Relaxed structures: Fe2Co3Pt

One point defect at a time was put into Fe2Co3Pt: Co vacancy (14-fold site); Pt vacancy. The perfect cell has 24 atoms. Its lattice was held, and the atoms relaxed.

Fe2Co3Pt (P4/mmm), spin-polarized, relaxed in r2SCAN:
{"group": "P4/mmm", "cell": {"a": 2.834, "c": 8.986}, "sites": [["Co", "1d", 0.5, 0.5, 0.5], ["Co", "2h", 0.5, 0.5, 0.1894], ["Fe", "2g", 0, 0, 0.3409], ["Pt", "1a", 0, 0, 0]]}

Fe2Co3Pt (P4/mmm), spin-polarized, relaxed in PBEsol:
{"group": "P4/mmm", "cell": {"a": 2.794, "c": 8.938}, "sites": [["Co", "1d", 0.5, 0.5, 0.5], ["Co", "2h", 0.5, 0.5, 0.1937], ["Fe", "2g", 0, 0, 0.3418], ["Pt", "1a", 0, 0, 0]]}

A neutral Co vacancy (14-fold site) in Fe2Co3Pt (P4/mmm), 24-atom cell, spin-polarized, relaxed in r2SCAN:
{"group": "I4/mmm", "cell": {"a": 5.667, "c": 17.972}, "sites": [["Co", "2a", 0, 0, 0], ["Co", "4c", 0, 0.5, 0], ["Co", "4e", 0, 0, 0.1536], ["Co", "4e", 0, 0, 0.3436], ["Co", "8g", 0, 0.5, 0.1546], ["Fe", "16m", 0.2445, 0.2445, 0.4227], ["Pt", "8f", 0.25, 0.25, 0.25]]}

A neutral Co vacancy (14-fold site) in Fe2Co3Pt (P4/mmm), 24-atom cell, spin-polarized, relaxed in PBEsol:
{"group": "I4/mmm", "cell": {"a": 5.589, "c": 17.876}, "sites": [["Co", "2a", 0, 0, 0], ["Co", "4c", 0, 0.5, 0], ["Co", "4e", 0, 0, 0.1502], ["Co", "4e", 0, 0, 0.3455], ["Co", "8g", 0, 0.5, 0.1523], ["Fe", "16m", 0.244, 0.244, 0.4235], ["Pt", "8f", 0.25, 0.25, 0.25]]}

A neutral Pt vacancy in Fe2Co3Pt (P4/mmm), 24-atom cell, spin-polarized, relaxed in r2SCAN:
{"group": "I4/mmm", "cell": {"a": 5.667, "c": 17.972}, "sites": [["Co", "8f", 0.25, 0.25, 0.25], ["Co", "16m", 0.2426, 0.2426, 0.0919], ["Fe", "4e", 0, 0, 0.1712], ["Fe", "4e", 0, 0, 0.3329], ["Fe", "8g", 0, 0.5, 0.1692], ["Pt", "2b", 0, 0, 0.5], ["Pt", "4c", 0, 0.5, 0]]}

A neutral Pt vacancy in Fe2Co3Pt (P4/mmm), 24-atom cell, spin-polarized, relaxed in PBEsol:
{"group": "I4/mmm", "cell": {"a": 5.589, "c": 17.876}, "sites": [["Co", "8f", 0.25, 0.25, 0.25], ["Co", "16m", 0.2361, 0.2361, 0.0926], ["Fe", "4e", 0, 0, 0.1739], ["Fe", "4e", 0, 0, 0.3361], ["Fe", "8g", 0, 0.5, 0.169], ["Pt", "2b", 0, 0, 0.5], ["Pt", "4c", 0, 0.5, 0]]}
